Relaxed structures: Mn3Sn

In Mn3Sn, every Sn atom was replaced by Ga or Ge. Each began in the structure of Mn3Sn, and the atoms and the lattice relaxed within its symmetry.

Mn3Ga (P63/mmc), spin-polarized, not the ground state, relaxed in PBE (VASP):
{"group": "P6_3/mmc", "cell": {"a": 5.146, "c": 4.175}, "sites": [["Ga", "2d", "1/3", "2/3", 0.75], ["Mn", "6h", 0.159, 0.3181, 0.25]]}

Mn3Ga (P63/mmc), held on the lattice of Mn3Sn, spin-polarized, relaxed in PBE (VASP):
{"group": "P6_3/mmc", "cell": {"a": 5.447, "c": 4.314}, "sites": [["Ga", "2d", "1/3", "2/3", 0.75], ["Mn", "6h", 0.1661, 0.3323, 0.25]]}
